Sc2In2GaN5 (R3m)

The starting structure is that of ScN (Fm-3m), with 2/5 of the Sc replaced by In and 1/5 of the Sc replaced by Ga in one ordered arrangement.

Method
VASP relaxed the cell in LDA, with PBE PAW potentials (N, Sc_sv, Ga_d, In_d), a 520 eV cutoff, Gaussian smearing of 0.02 eV. That geometry also served for TPSS (VASP). A copy was also relaxed with the machine-learned potential PET-OMat-S+D3(BJ).

Computing times, on virtual CPUs of a shared server
Method | k-points | One run
LDA (VASP) | 9×9×9 | 4.3 min on 2 CPUs
TPSS (VASP) | 9×9×9 | 7.9 min on 4 CPUs
PET-OMat-S+D3(BJ) | n/a | under 1 s on 1 CPU
One run is the wall time to compute the 10-atom cell from scratch, at fixed geometry with those k-points, plus any analysis of its bands, orbitals and charges, which differs between methods.

Structure
The crystal is trigonal (R3m). Its primitive cell in JSON:
{"lattice_angstrom": [[1.5886, -2.7515, 0.0], [3.1772, 0.0, 0.0], [1.5886, -0.9172, 12.7208]], "species": ["N", "N", "N", "N", "N", "Sc", "Sc", "Ga", "In", "In"], "fractional": [[0.2986, 0.2986, 0.1041], [0.9007, 0.9007, 0.2979], [0.4954, 0.4954, 0.5138], [0.1015, 0.1015, 0.6954], [0.7034, 0.7034, 0.8899], [0.5998, 0.5998, 0.2006], [0.4024, 0.4024, 0.7927], [0.7986, 0.7986, 0.6043], [0.0011, 0.0011, 0.9967], [0.1985, 0.1985, 0.4046]]}

Properties
Property | Method and value
Band gap (eV) | LDA gives 1.65, TPSS gives 1.87
Formation energy (eV/atom) | LDA gives −0.965, PET-OMat-S+D3(BJ) gives −0.797
Volume per atom (Å³) | LDA gives 11.12, PET-OMat-S+D3(BJ) gives 11.48
Bulk modulus (GPa) | PET-OMat-S+D3(BJ) gives 188

In LDA the gap is indirect; the valence edge is mainly N p; the conduction edge is mainly Sc d. Local-orbital BLYP in the program SIESTA disagrees on the volume per atom, giving 12.36 Å³.

Stability
At 0 K, LDA finds no imaginary vibration at the zone centre.